VMoAl10 (P312)

VMoAl10 was modelled from WMoAl10 (P312; itself made from MoAl5 by substitution) by replacing W by Nb, then replacing Nb by V.

Method
The geometry is from PBE (VASP, 500 eV cutoff) under symmetry constraints. Values from the machine-learned potential MACE-MPA-0 follow a separate relaxation.

Computing times, on virtual CPUs of a shared server
Method | k-points | One run
PBE (VASP) | 7×7×3 | 3.4 min on 1 CPU
LAK (VASP) | 7×7×3 | 6.2 min on 4 CPUs
MACE-MPA-0 | n/a | under 1 s on 1 CPU
One run is the wall time to compute the 12-atom cell from scratch, at fixed geometry with those k-points, plus any analysis of its bands, orbitals and charges, which differs between methods.

The density of states is a broadened average over interpolated bands, and can be 20% or more from the value at the Fermi level itself. The orbitals' densities at the program's own Fermi level add up to more than the PBE density of states. Two such values in three are over 10% too low, and some by half.

Structure
{"space_group": "P312 (No. 149)", "abc_angstrom": [4.905, 4.905, 8.875], "angles": [90, 90, 120], "sites": [["Al", "6l", 0, 0.3379, 0.2518], ["Al", "1b", 0, 0, 0.5], ["Al", "1e", 0.6667, 0.3333, 0], ["Al", "1a", 0, 0, 0], ["Al", "1d", 0.3333, 0.6667, 0.5], ["Mo", "1c", 0.3333, 0.6667, 0], ["V", "1f", 0.6667, 0.3333, 0.5]]}

Properties
Property | PBE | MACE-MPA-0
Formation energy (eV/atom) | −0.199 | −0.196
Volume per atom (Å³) | 15.41 | 15.10
Bulk modulus (GPa) | n/a | 123
Density of states within 0.4 eV of E_F (states/eV per atom) | 0.37 | n/a

It has no band gap in PBE, and the states at the Fermi level are mainly V d and Mo d.

Stability
At 0 K, MACE-MPA-0 finds no imaginary vibration in a supercell of 48 atoms.